Computed properties of SrRu2GeAs (Fmm2)

This crystal was built from SrRu2GeAs (I4mm) by rearranging the Ge and As atoms into a pattern of space group Fmm2.

How was it computed?
VASP relaxed the cell in r2SCAN, with PBE PAW potentials (Ge_d, As, Sr_sv, Ru_pv), a 500 eV cutoff, Gaussian smearing of 0.1 eV. A copy was also relaxed with PBEsol (Quantum ESPRESSO) and the machine-learned potential PET-OMAD-S.

Computing times, on virtual CPUs of a shared Intel Xeon server
Method | k-points | One run
r2SCAN (VASP) | 6×6×6 | not given
r2SCAN (GPAW) | 6×6×6 | 16 min on 8 CPUs
PBEsol (Quantum ESPRESSO) | 6×6×6 | not given
rSCAN (VASP) | 6×6×6 | not given
PET-OMAD-S | n/a | under 1 s on 1 CPU
One run is the wall time to compute the 15-atom cell from scratch, at fixed geometry with those k-points, plus any analysis of its bands, orbitals and charges, which differs between methods.

The density of states is a broadened average over interpolated bands, and can be 20% or more from the value at the Fermi level itself.

Where are the atoms?
{"space_group": "Fmm2 (No. 42)", "abc_angstrom": [6.023, 18.066, 10.637], "angles": [90, 90, 90], "sites": [["Ge", "8c", 0, 0.3336, 0.3085], ["As", "4a", 0, 0, 0.3057], ["As", "8c", 0, 0.333, 0.0269], ["Ge", "4a", 0, 0, 0.0229], ["Sr", "8c", 0, 0.1666, 0.1663], ["Sr", "4a", 0, 0, 0.6663], ["Ru", "8b", 0.25, 0.25, 0.4179], ["Ru", "16e", 0.2463, 0.0834, 0.4165]]}

What does the calculation predict?
Formation energy (eV/atom): r2SCAN gives −0.677, PBEsol gives −0.586, PET-OMAD-S gives −0.603
Volume per atom (Å³): r2SCAN gives 19.29, PBEsol gives 18.69, PET-OMAD-S gives 18.72
Bulk modulus (GPa): PET-OMAD-S gives 94
Density of states within 0.4 eV of E_F (states/eV per atom): r2SCAN gives 0.45, PBEsol gives 0.49

It has no band gap in r2SCAN, and the states at the Fermi level are mainly Ru d.

What is known of its stability?
At 0 K, PET-OMAD-S finds no imaginary vibration in a supercell of 60 atoms.